Crystal record: SnGe7Te4 (Cm)

This crystal was built from Si2Te (Cmcm) by replacing Si by Sn, then replacing 87.5% of the Sn by Ge in an ordered pattern.

How was it computed?
The geometry is from rVV10 (our DFT code, 420 eV cutoff) under symmetry constraints. Single-point runs followed with the hybrid HSE06 (our DFT code) and the hybrid HSE12s+SOC (our DFT code).

Computing times, on virtual CPUs of a shared AMD EPYC server
Method | k-points | One run
rVV10 (our DFT code) | 5×5×3 | 91 s on 1 CPU
r2SCAN+rVV10 (our DFT code) | 5×5×3 | 47 s on 2 CPUs
SCAN+rVV10 (VASP) | 5×5×3 | not given
HSE06 (our DFT code) | 5×5×3 | 2.1 min on 6 CPUs
HSE12s+SOC (our DFT code) | 5×5×3 | 6.9 min on 16 CPUs
One run is the wall time to compute the 12-atom cell from scratch, at fixed geometry with those k-points, plus any analysis of its bands, orbitals and charges, which differs between methods.

HSE06 tends to make a metal's bands too wide and its moments too large, so a GGA is often nearer to measurement. HSE12s+SOC tends to make a metal's bands too wide and its moments too large, so a GGA is often nearer to measurement. HSE12s is a refit of the screened hybrid HSE06, with more exact exchange of half the range. The density of states is a broadened average over interpolated bands, and can be 20% or more from the value at the Fermi level itself. The geometry comes from the rVV10 functional, which tends to make lattice constants too large, by up to about 3%.

Where are the atoms?
The crystal is monoclinic (Cm). Its primitive cell in fractional coordinates:
a, b, c = 5.996, 5.996, 10.318 Å; α, β, γ = 81.28°, 98.72°, 91.86°
Ge 0.1342 0.0941 0.0797
Ge 0.6559 0.6158 0.0797
Ge 0.8565 0.8935 0.9274
Ge 0.9301 0.3203 0.2177
Ge 0.4297 0.8199 0.2177
Ge 0.5791 0.1709 0.7783
Ge 0.0588 0.6912 0.7789
Sn 0.3564 0.3936 0.9269
Te 0.2767 0.9722 0.6094
Te 0.7778 0.4733 0.6094
Te 0.2274 0.5226 0.3872
Te 0.7173 0.0327 0.3878

What does the calculation predict?
Property | Method and value
Formation energy (eV/atom) | rVV10 gives 0.015
Volume per atom (Å³) | rVV10 gives 30.21
Bulk modulus (GPa) | rVV10 gives 36
Density of states within 0.4 eV of E_F (states/eV per atom) | rVV10 gives 0.22, HSE06 gives 0.12, HSE12s+SOC gives 0.12

It has no band gap in rVV10. It has none in HSE06 or HSE12s+SOC either.

What is known of its stability?
At 0 K, rVV10 finds no imaginary vibration at the zone centre. Its rVV10 energy of mixing from Sn2Te and Ge2Te in the Cmcm structure is +17 meV/atom.